Relaxed structures: SiGe

The crystal structure of SiGe was changed from Cm to wurtzite, NiAs type or zinc blende. The composition was held, and the atoms and the lattice relaxed within each structure's symmetry.

SiGe (Cm), relaxed in PBEsol (Quantum ESPRESSO):
{"group": "Cm", "cell": {"a": 17.033, "b": 3.923, "c": 7.842, "beta": 103.31}, "sites": [["Ge", "2a", 0.0004, 0.5, 0.2498], ["Ge", "2a", 0.0806, 0, 0.7907], ["Ge", "2a", 0.1672, 0, 0.5814], ["Ge", "2a", 0.1677, 0, 0.0862], ["Ge", "2a", 0.3336, 0.5, 0.9164], ["Ge", "2a", 0.3341, 0.5, 0.4174], ["Si", "2a", 0.0836, 0, 0.2916], ["Si", "2a", 0.2502, 0.5, 0.6248], ["Si", "2a", 0.2507, 0.5, 0.1257], ["Si", "2a", 0.417, 0, 0.9564], ["Si", "2a", 0.4175, 0, 0.4607], ["Si", "2a", 0.4974, 0, 0.7489]]}
